Relaxed structures: MgIn2Se4

In MgIn2Se4, every In atom was replaced by Sc, Ga, Y or Tl. Each began in the structure of MgIn2Se4, and the atoms and the lattice relaxed within its symmetry.

MgIn2Se4 (R-3m), relaxed in r2SCAN+D3(BJ) (our DFT code):
{"group": "R-3m", "cell": {"a": 4.065, "c": 39.809}, "sites": [["In", "6c", 0, 0, 0.2368], ["Mg", "3a", 0, 0, 0], ["Se", "6c", 0, 0, 0.127], ["Se", "6c", 0, 0, 0.2995]]}

MgIn2Se4 (R-3m), relaxed in rVV10 (our DFT code):
{"group": "R-3m", "cell": {"a": 4.143, "c": 39.985}, "sites": [["In", "6c", 0, 0, 0.2358], ["Mg", "3a", 0, 0, 0], ["Se", "6c", 0, 0, 0.1287], ["Se", "6c", 0, 0, 0.2997]]}

MgIn2Se4 (R-3m), relaxed in LDA (VASP):
{"group": "R-3m", "cell": {"a": 4.03, "c": 38.947}, "sites": [["In", "6c", 0, 0, 0.2356], ["Mg", "3a", 0, 0, 0], ["Se", "6c", 0, 0, 0.129], ["Se", "6c", 0, 0, 0.2995]]}

MgSc2Se4 (R-3m), unstable to distortion according to a learned potential, relaxed in r2SCAN+D3(BJ) (our DFT code):
{"group": "R-3m", "cell": {"a": 4.128, "c": 38.754}, "sites": [["Mg", "3a", 0, 0, 0], ["Sc", "6c", 0, 0, 0.2342], ["Se", "6c", 0, 0, 0.1254], ["Se", "6c", 0, 0, 0.2976]]}

MgSc2Se4 (R-3m), unstable to distortion according to a learned potential, relaxed in rVV10 (our DFT code):
{"group": "R-3m", "cell": {"a": 4.185, "c": 38.741}, "sites": [["Mg", "3a", 0, 0, 0], ["Sc", "6c", 0, 0, 0.233], ["Se", "6c", 0, 0, 0.1264], ["Se", "6c", 0, 0, 0.2972]]}

MgGa2Se4 (R-3m), relaxed in r2SCAN+D3(BJ) (our DFT code):
{"group": "R-3m", "cell": {"a": 3.881, "c": 38.553}, "sites": [["Ga", "6c", 0, 0, 0.2371], ["Mg", "3a", 0, 0, 0], ["Se", "6c", 0, 0, 0.1242], ["Se", "6c", 0, 0, 0.2968]]}

MgGa2Se4 (R-3m), relaxed in rVV10 (our DFT code):
{"group": "R-3m", "cell": {"a": 3.966, "c": 38.748}, "sites": [["Ga", "6c", 0, 0, 0.2361], ["Mg", "3a", 0, 0, 0], ["Se", "6c", 0, 0, 0.1258], ["Se", "6c", 0, 0, 0.2971]]}

MgY2Se4 (R-3m), unstable to distortion according to a learned potential, relaxed in r2SCAN+D3(BJ) (our DFT code):
{"group": "R-3m", "cell": {"a": 4.54, "c": 35.19}, "sites": [["Mg", "3a", 0, 0, 0], ["Se", "6c", 0, 0, 0.1316], ["Se", "6c", 0, 0, 0.2979], ["Y", "6c", 0, 0, 0.2233]]}

MgY2Se4 (R-3m), unstable to distortion according to a learned potential, relaxed in rVV10 (our DFT code):
{"group": "R-3m", "cell": {"a": 4.567, "c": 35.906}, "sites": [["Mg", "3a", 0, 0, 0], ["Se", "6c", 0, 0, 0.1317], ["Se", "6c", 0, 0, 0.2981], ["Y", "6c", 0, 0, 0.2242]]}

MgTl2Se4 (R-3m), relaxed in rVV10 (our DFT code):
{"group": "R-3m", "cell": {"a": 4.214, "c": 40.236}, "sites": [["Mg", "3a", 0, 0, 0], ["Se", "6c", 0, 0, 0.1311], ["Se", "6c", 0, 0, 0.301], ["Tl", "6c", 0, 0, 0.2352]]}

MgTl2Se4 (R-3m), relaxed in LDA (VASP):
{"group": "R-3m", "cell": {"a": 4.095, "c": 39.013}, "sites": [["Mg", "3a", 0, 0, 0], ["Se", "6c", 0, 0, 0.1313], ["Se", "6c", 0, 0, 0.3007], ["Tl", "6c", 0, 0, 0.2349]]}

MgTl2Se4 (R-3m), held on the lattice of MgIn2Se4, relaxed in r2SCAN+D3(BJ) (our DFT code):
{"group": "R-3m", "cell": {"a": 4.065, "c": 39.799}, "sites": [["Mg", "3a", 0, 0, 0], ["Se", "6c", 0, 0, 0.1303], ["Se", "6c", 0, 0, 0.3003], ["Tl", "6c", 0, 0, 0.236]]}

MgTl2Se4 (R-3m), held on the lattice of MgIn2Se4, relaxed in rVV10 (our DFT code):
{"group": "R-3m", "cell": {"a": 4.143, "c": 39.985}, "sites": [["Mg", "3a", 0, 0, 0], ["Se", "6c", 0, 0, 0.1323], ["Se", "6c", 0, 0, 0.3007], ["Tl", "6c", 0, 0, 0.2349]]}
